Relaxed structures: ZrTiSi2

In ZrTiSi2, one Si atom in 16 (next to 2 Si, 4 Ti and 3 Zr) was replaced by Ge or Bi. All runs used one cell of 32 atoms, in which the atoms and the lattice relaxed.

Ge substituting for Si (next to 2 Si, 4 Ti and 3 Zr) in ZrTiSi2 (Pmn21), 1 in 16, relaxed in PBE (GPAW):
32
Lattice="0 6.7809 5.1918 0 -6.7792 5.1895 7.4684 0.0009 5.1907" pbc="T T T"
Ti 0 0.484 1.892
Si 0 -1.886 3.332
Ge 0 1.272 4.409
Si 0 -5.477 4.452
Ti 1.894 -0.523 4.542
Ti 5.604 -0.502 4.534
Si 3.736 1.3 4.456
Zr 0 -2.875 5.85
Zr 3.731 -2.873 5.847
Zr 3.738 3.907 5.848
Si 1.866 -4.887 5.928
Si 1.888 1.898 5.946
Si 5.602 1.893 5.929
Zr 0 3.905 5.852
Si 1.867 -1.292 7.054
Si 5.601 -1.302 7.05
Ti 0 0.507 7.143
Ti 3.741 0.503 7.132
Si 1.868 5.478 7.051
Zr 1.884 -3.884 8.438
Zr 5.602 -3.895 8.448
Zr 1.866 2.885 8.449
Zr 5.584 2.896 8.439
Si 0 -1.89 8.523
Si 3.733 -1.886 8.519
Si 3.735 4.894 8.521
Si 3.732 1.301 9.646
Ti 1.864 -0.501 9.725
Ti 5.575 -0.522 9.732
Si 5.58 1.899 11.137
Si 5.602 -1.291 12.244
Ti 3.728 0.504 12.323

Bi substituting for Si (next to 2 Si, 4 Ti and 3 Zr) in ZrTiSi2 (Pmn21), 1 in 16, relaxed in PBE (GPAW):
32
Lattice="0 6.8265 5.2272 0 -6.8171 5.215 7.5508 0.0047 5.2211" pbc="T T T"
Ti 0 0.41 1.74
Si 0 -1.898 3.349
Bi 0 1.2 4.36
Si 0 -5.487 4.458
Si 3.793 1.32 4.487
Ti 2.036 -0.598 4.593
Ti 5.675 -0.497 4.555
Zr 0 -2.883 5.887
Zr 3.753 -2.868 5.871
Zr 0 3.933 5.899
Zr 3.798 3.954 5.877
Si 1.882 -4.903 5.964
Si 5.669 1.919 5.97
Si 1.996 1.955 6.057
Si 1.879 -1.281 7.106
Si 5.654 -1.329 7.089
Si 1.897 5.493 7.095
Ti 0 0.524 7.223
Ti 3.801 0.503 7.18
Zr 5.663 -3.889 8.519
Zr 1.968 -3.846 8.467
Si 3.76 -1.889 8.549
Zr 1.888 2.933 8.525
Zr 5.583 2.975 8.473
Si 0 -1.907 8.575
Si 3.79 4.933 8.555
Si 3.758 1.325 9.708
Ti 5.515 -0.594 9.814
Ti 1.876 -0.492 9.776
Si 5.555 1.959 11.278
Si 5.672 -1.277 12.327
Ti 3.75 0.508 12.401
